Relaxed structures: In2GaSb3

In In2GaSb3, one Sb atom in 18 (site 4 of 6) was replaced by Ge, Se or Sn. All runs used one cell of 36 atoms, in which the atoms and the lattice relaxed.

In2GaSb3 (P3m1), relaxed in SG4 (VASP):
{"group": "P3m1", "cell": {"a": 4.496, "c": 22.259}, "sites": [["Ga", "1c", "2/3", "1/3", 0.3409], ["Ga", "1c", "2/3", "1/3", 0.6687], ["In", "1b", "1/3", "2/3", 0.1756], ["In", "1b", "1/3", "2/3", 0.5033], ["In", "1b", "1/3", "2/3", 0.831], ["In", "1c", "2/3", "1/3", 0.0033], ["Sb", "1b", "1/3", "2/3", 0.0491], ["Sb", "1b", "1/3", "2/3", 0.3763], ["Sb", "1b", "1/3", "2/3", 0.7042], ["Sb", "1c", "2/3", "1/3", 0.2213], ["Sb", "1c", "2/3", "1/3", 0.5493], ["Sb", "1c", "2/3", "1/3", 0.877]]}

In2GaSb3 (P3m1), relaxed in r2SCAN+D3(BJ)-ATM (our DFT code):
{"group": "P3m1", "cell": {"a": 4.501, "c": 22.348}, "sites": [["Ga", "1c", "2/3", "1/3", 0.3402], ["Ga", "1c", "2/3", "1/3", 0.6682], ["In", "1b", "1/3", "2/3", 0.1753], ["In", "1b", "1/3", "2/3", 0.5034], ["In", "1b", "1/3", "2/3", 0.8315], ["In", "1c", "2/3", "1/3", 0.0034], ["Sb", "1b", "1/3", "2/3", 0.0491], ["Sb", "1b", "1/3", "2/3", 0.3767], ["Sb", "1b", "1/3", "2/3", 0.7048], ["Sb", "1c", "2/3", "1/3", 0.221], ["Sb", "1c", "2/3", "1/3", 0.5492], ["Sb", "1c", "2/3", "1/3", 0.8773]]}

Ge substituting for Sb (site 4 of 6) in In2GaSb3 (P3m1), 1 in 18, relaxed in r2SCAN (our DFT code):
{"group": "P31m", "cell": {"a": 7.784, "c": 22.412}, "sites": [["Ga", "1a", 0, 0, 0.3404], ["Ga", "1a", 0, 0, 0.6604], ["Ga", "2b", "1/3", "2/3", 0.3423], ["Ga", "2b", "1/3", "2/3", 0.6664], ["Ge", "1a", 0, 0, 0.5509], ["In", "1a", 0, 0, 0.0031], ["In", "2b", "1/3", "2/3", 0.0023], ["In", "3c", 0, 0.6657, 0.1757], ["In", "3c", 0, 0.6673, 0.8294], ["In", "3c", 0, 0.6879, 0.5065], ["Sb", "1a", 0, 0, 0.2213], ["Sb", "1a", 0, 0, 0.8772], ["Sb", "2b", "1/3", "2/3", 0.2228], ["Sb", "2b", "1/3", "2/3", 0.548], ["Sb", "2b", "1/3", "2/3", 0.8765], ["Sb", "3c", 0, 0.666, 0.0494], ["Sb", "3c", 0, 0.6681, 0.3791], ["Sb", "3c", 0, 0.6688, 0.7031]]}

Ge substituting for Sb (site 4 of 6) in In2GaSb3 (P3m1), 1 in 18, relaxed in PBEsol (our DFT code):
{"group": "P31m", "cell": {"a": 7.743, "c": 22.312}, "sites": [["Ga", "1a", 0, 0, 0.3407], ["Ga", "1a", 0, 0, 0.661], ["Ga", "2b", "1/3", "2/3", 0.3428], ["Ga", "2b", "1/3", "2/3", 0.6665], ["Ge", "1a", 0, 0, 0.5512], ["In", "1a", 0, 0, 0.0028], ["In", "2b", "1/3", "2/3", 0.0021], ["In", "3c", 0, 0.6656, 0.1756], ["In", "3c", 0, 0.6672, 0.8291], ["In", "3c", 0, 0.6879, 0.5064], ["Sb", "1a", 0, 0, 0.2214], ["Sb", "1a", 0, 0, 0.8771], ["Sb", "2b", "1/3", "2/3", 0.223], ["Sb", "2b", "1/3", "2/3", 0.5478], ["Sb", "2b", "1/3", "2/3", 0.8764], ["Sb", "3c", 0, 0.666, 0.0495], ["Sb", "3c", 0, 0.6682, 0.3792], ["Sb", "3c", 0, 0.6688, 0.703]]}

Ge substituting for Sb (site 4 of 6) in In2GaSb3 (P3m1), 1 in 18, relaxed in SG4 (VASP):
{"group": "P31m", "cell": {"a": 7.733, "c": 22.281}, "sites": [["Ga", "1a", 0, 0, 0.3409], ["Ga", "1a", 0, 0, 0.6611], ["Ga", "2b", "1/3", "2/3", 0.3432], ["Ga", "2b", "1/3", "2/3", 0.6664], ["Ge", "1a", 0, 0, 0.5514], ["In", "1a", 0, 0, 0.003], ["In", "2b", "1/3", "2/3", 0.0019], ["In", "3c", 0, 0.6653, 0.1757], ["In", "3c", 0, 0.6674, 0.8289], ["In", "3c", 0, 0.6884, 0.5063], ["Sb", "1a", 0, 0, 0.2216], ["Sb", "1a", 0, 0, 0.8771], ["Sb", "2b", "1/3", "2/3", 0.2234], ["Sb", "2b", "1/3", "2/3", 0.5477], ["Sb", "2b", "1/3", "2/3", 0.8763], ["Sb", "3c", 0, 0.6658, 0.0496], ["Sb", "3c", 0, 0.6682, 0.3792], ["Sb", "3c", 0, 0.6688, 0.7027]]}

Ge substituting for Sb (site 4 of 6) in In2GaSb3 (P3m1), 1 in 18, relaxed in HSE06 (our DFT code):
{"group": "P31m", "cell": {"a": 7.782, "c": 22.382}, "sites": [["Ga", "1a", 0, 0, 0.34], ["Ga", "1a", 0, 0, 0.661], ["Ga", "2b", "1/3", "2/3", 0.3418], ["Ga", "2b", "1/3", "2/3", 0.6668], ["Ge", "1a", 0, 0, 0.5508], ["In", "1a", 0, 0, 0.0033], ["In", "2b", "1/3", "2/3", 0.0026], ["In", "3c", 0, 0.6658, 0.1754], ["In", "3c", 0, 0.6672, 0.8302], ["In", "3c", 0, 0.687, 0.5063], ["Sb", "1a", 0, 0, 0.2207], ["Sb", "1a", 0, 0, 0.8772], ["Sb", "2b", "1/3", "2/3", 0.222], ["Sb", "2b", "1/3", "2/3", 0.548], ["Sb", "2b", "1/3", "2/3", 0.8766], ["Sb", "3c", 0, 0.6661, 0.0491], ["Sb", "3c", 0, 0.6679, 0.379], ["Sb", "3c", 0, 0.6687, 0.7039]]}

Se substituting for Sb (site 4 of 6) in In2GaSb3 (P3m1), 1 in 18, relaxed in r2SCAN (our DFT code):
{"group": "P31m", "cell": {"a": 7.825, "c": 22.401}, "sites": [["Ga", "1a", 0, 0, 0.3381], ["Ga", "1a", 0, 0, 0.6678], ["Ga", "2b", "1/3", "2/3", 0.3418], ["Ga", "2b", "1/3", "2/3", 0.6696], ["In", "1a", 0, 0, 0.0048], ["In", "2b", "1/3", "2/3", 0.0027], ["In", "3c", 0, 0.6646, 0.1755], ["In", "3c", 0, 0.6687, 0.8312], ["In", "3c", 0, 0.6722, 0.503], ["Sb", "1a", 0, 0, 0.2194], ["Sb", "1a", 0, 0, 0.878], ["Sb", "2b", "1/3", "2/3", 0.2223], ["Sb", "2b", "1/3", "2/3", 0.5503], ["Sb", "2b", "1/3", "2/3", 0.876], ["Sb", "3c", 0, 0.6652, 0.049], ["Sb", "3c", 0, 0.6667, 0.7037], ["Sb", "3c", 0, 0.6707, 0.3765], ["Se", "1a", 0, 0, 0.5496]]}

Se substituting for Sb (site 4 of 6) in In2GaSb3 (P3m1), 1 in 18, relaxed in PBEsol (our DFT code):
{"group": "P31m", "cell": {"a": 7.783, "c": 22.275}, "sites": [["Ga", "1a", 0, 0, 0.3378], ["Ga", "1a", 0, 0, 0.6675], ["Ga", "2b", "1/3", "2/3", 0.3423], ["Ga", "2b", "1/3", "2/3", 0.6699], ["In", "1a", 0, 0, 0.0052], ["In", "2b", "1/3", "2/3", 0.0024], ["In", "3c", 0, 0.664, 0.1755], ["In", "3c", 0, 0.6694, 0.8311], ["In", "3c", 0, 0.6727, 0.503], ["Sb", "1a", 0, 0, 0.2189], ["Sb", "1a", 0, 0, 0.8785], ["Sb", "2b", "1/3", "2/3", 0.2226], ["Sb", "2b", "1/3", "2/3", 0.5504], ["Sb", "2b", "1/3", "2/3", 0.8757], ["Sb", "3c", 0, 0.6647, 0.0489], ["Sb", "3c", 0, 0.667, 0.7037], ["Sb", "3c", 0, 0.671, 0.3765], ["Se", "1a", 0, 0, 0.5497]]}

Se substituting for Sb (site 4 of 6) in In2GaSb3 (P3m1), 1 in 18, relaxed in SG4 (VASP):
{"group": "P31m", "cell": {"a": 7.772, "c": 22.234}, "sites": [["Ga", "1a", 0, 0, 0.3378], ["Ga", "1a", 0, 0, 0.6675], ["Ga", "2b", "1/3", "2/3", 0.3427], ["Ga", "2b", "1/3", "2/3", 0.6699], ["In", "1a", 0, 0, 0.0054], ["In", "2b", "1/3", "2/3", 0.0022], ["In", "3c", 0, 0.6637, 0.1756], ["In", "3c", 0, 0.6696, 0.8309], ["In", "3c", 0, 0.6732, 0.503], ["Sb", "1a", 0, 0, 0.2189], ["Sb", "1a", 0, 0, 0.8786], ["Sb", "2b", "1/3", "2/3", 0.2229], ["Sb", "2b", "1/3", "2/3", 0.5504], ["Sb", "2b", "1/3", "2/3", 0.8755], ["Sb", "3c", 0, 0.6644, 0.049], ["Sb", "3c", 0, 0.6671, 0.7034], ["Sb", "3c", 0, 0.6711, 0.3764], ["Se", "1a", 0, 0, 0.5499]]}

Se substituting for Sb (site 4 of 6) in In2GaSb3 (P3m1), 1 in 18, relaxed in HSE06 (our DFT code):
{"group": "P31m", "cell": {"a": 7.83, "c": 22.345}, "sites": [["Ga", "1a", 0, 0, 0.3383], ["Ga", "1a", 0, 0, 0.6682], ["Ga", "2b", "1/3", "2/3", 0.3417], ["Ga", "2b", "1/3", "2/3", 0.6698], ["In", "1a", 0, 0, 0.0046], ["In", "2b", "1/3", "2/3", 0.003], ["In", "3c", 0, 0.6649, 0.1754], ["In", "3c", 0, 0.6683, 0.8315], ["In", "3c", 0, 0.6721, 0.5033], ["Sb", "1a", 0, 0, 0.2191], ["Sb", "1a", 0, 0, 0.8776], ["Sb", "2b", "1/3", "2/3", 0.2217], ["Sb", "2b", "1/3", "2/3", 0.55], ["Sb", "2b", "1/3", "2/3", 0.8761], ["Sb", "3c", 0, 0.6656, 0.0487], ["Sb", "3c", 0, 0.6662, 0.7039], ["Sb", "3c", 0, 0.6703, 0.3767], ["Se", "1a", 0, 0, 0.5493]]}

Sn substituting for Sb (site 4 of 6) in In2GaSb3 (P3m1), 1 in 18, relaxed in r2SCAN (our DFT code):
{"group": "P31m", "cell": {"a": 7.815, "c": 22.531}, "sites": [["Ga", "1a", 0, 0, 0.3404], ["Ga", "1a", 0, 0, 0.6673], ["Ga", "2b", "1/3", "2/3", 0.3392], ["Ga", "2b", "1/3", "2/3", 0.6681], ["In", "1a", 0, 0, 0.0023], ["In", "2b", "1/3", "2/3", 0.0038], ["In", "3c", 0, 0.665, 0.8315], ["In", "3c", 0, 0.6675, 0.1749], ["In", "3c", 0, 0.6719, 0.5028], ["Sb", "1a", 0, 0, 0.2215], ["Sb", "1a", 0, 0, 0.8768], ["Sb", "2b", "1/3", "2/3", 0.2205], ["Sb", "2b", "1/3", "2/3", 0.5493], ["Sb", "2b", "1/3", "2/3", 0.8783], ["Sb", "3c", 0, 0.665, 0.3766], ["Sb", "3c", 0, 0.6665, 0.7056], ["Sb", "3c", 0, 0.6676, 0.0492], ["Sn", "1a", 0, 0, 0.5511]]}

Sn substituting for Sb (site 4 of 6) in In2GaSb3 (P3m1), 1 in 18, relaxed in PBEsol (our DFT code):
{"group": "P31m", "cell": {"a": 7.771, "c": 22.411}, "sites": [["Ga", "1a", 0, 0, 0.3408], ["Ga", "1a", 0, 0, 0.6676], ["Ga", "2b", "1/3", "2/3", 0.3394], ["Ga", "2b", "1/3", "2/3", 0.6682], ["In", "1a", 0, 0, 0.002], ["In", "2b", "1/3", "2/3", 0.0038], ["In", "3c", 0, 0.6647, 0.8313], ["In", "3c", 0, 0.6677, 0.1749], ["In", "3c", 0, 0.6718, 0.5028], ["Sb", "1a", 0, 0, 0.2217], ["Sb", "1a", 0, 0, 0.8765], ["Sb", "2b", "1/3", "2/3", 0.2206], ["Sb", "2b", "1/3", "2/3", 0.5493], ["Sb", "2b", "1/3", "2/3", 0.8784], ["Sb", "3c", 0, 0.6649, 0.3767], ["Sb", "3c", 0, 0.6665, 0.7054], ["Sb", "3c", 0, 0.6679, 0.0493], ["Sn", "1a", 0, 0, 0.5511]]}

Sn substituting for Sb (site 4 of 6) in In2GaSb3 (P3m1), 1 in 18, relaxed in SG4 (VASP):
{"group": "P31m", "cell": {"a": 7.76, "c": 22.382}, "sites": [["Ga", "1a", 0, 0, 0.3411], ["Ga", "1a", 0, 0, 0.6679], ["Ga", "2b", "1/3", "2/3", 0.3396], ["Ga", "2b", "1/3", "2/3", 0.6681], ["In", "1a", 0, 0, 0.0016], ["In", "2b", "1/3", "2/3", 0.0038], ["In", "3c", 0, 0.6644, 0.8311], ["In", "3c", 0, 0.6678, 0.175], ["In", "3c", 0, 0.672, 0.5027], ["Sb", "1a", 0, 0, 0.222], ["Sb", "1a", 0, 0, 0.8762], ["Sb", "2b", "1/3", "2/3", 0.2208], ["Sb", "2b", "1/3", "2/3", 0.5492], ["Sb", "2b", "1/3", "2/3", 0.8784], ["Sb", "3c", 0, 0.6649, 0.3766], ["Sb", "3c", 0, 0.6664, 0.7052], ["Sb", "3c", 0, 0.6681, 0.0493], ["Sn", "1a", 0, 0, 0.5515]]}

Sn substituting for Sb (site 4 of 6) in In2GaSb3 (P3m1), 1 in 18, relaxed in r2SCAN+D3(BJ)-ATM (our DFT code):
{"group": "P31m", "cell": {"a": 7.778, "c": 22.442}, "sites": [["Ga", "1a", 0, 0, 0.3406], ["Ga", "1a", 0, 0, 0.6673], ["Ga", "2b", "1/3", "2/3", 0.3393], ["Ga", "2b", "1/3", "2/3", 0.6682], ["In", "1a", 0, 0, 0.0022], ["In", "2b", "1/3", "2/3", 0.0037], ["In", "3c", 0, 0.6649, 0.8314], ["In", "3c", 0, 0.6676, 0.1749], ["In", "3c", 0, 0.672, 0.5027], ["Sb", "1a", 0, 0, 0.2217], ["Sb", "1a", 0, 0, 0.8768], ["Sb", "2b", "1/3", "2/3", 0.2207], ["Sb", "2b", "1/3", "2/3", 0.5494], ["Sb", "2b", "1/3", "2/3", 0.8784], ["Sb", "3c", 0, 0.665, 0.3765], ["Sb", "3c", 0, 0.6665, 0.7055], ["Sb", "3c", 0, 0.6677, 0.0493], ["Sn", "1a", 0, 0, 0.5511]]}

Sn substituting for Sb (site 4 of 6) in In2GaSb3 (P3m1), 1 in 18, relaxed in HSE06 (our DFT code):
{"group": "P31m", "cell": {"a": 7.805, "c": 22.481}, "sites": [["Ga", "1a", 0, 0, 0.3394], ["Ga", "1a", 0, 0, 0.6675], ["Ga", "2b", "1/3", "2/3", 0.3381], ["Ga", "2b", "1/3", "2/3", 0.6684], ["In", "1a", 0, 0, 0.0029], ["In", "2b", "1/3", "2/3", 0.0042], ["In", "3c", 0, 0.665, 0.8326], ["In", "3c", 0, 0.6675, 0.1745], ["In", "3c", 0, 0.6715, 0.5027], ["Sb", "1a", 0, 0, 0.2206], ["Sb", "1a", 0, 0, 0.8771], ["Sb", "2b", "1/3", "2/3", 0.2196], ["Sb", "2b", "1/3", "2/3", 0.5493], ["Sb", "2b", "1/3", "2/3", 0.8785], ["Sb", "3c", 0, 0.6649, 0.3765], ["Sb", "3c", 0, 0.6665, 0.7065], ["Sb", "3c", 0, 0.6675, 0.0489], ["Sn", "1a", 0, 0, 0.551]]}
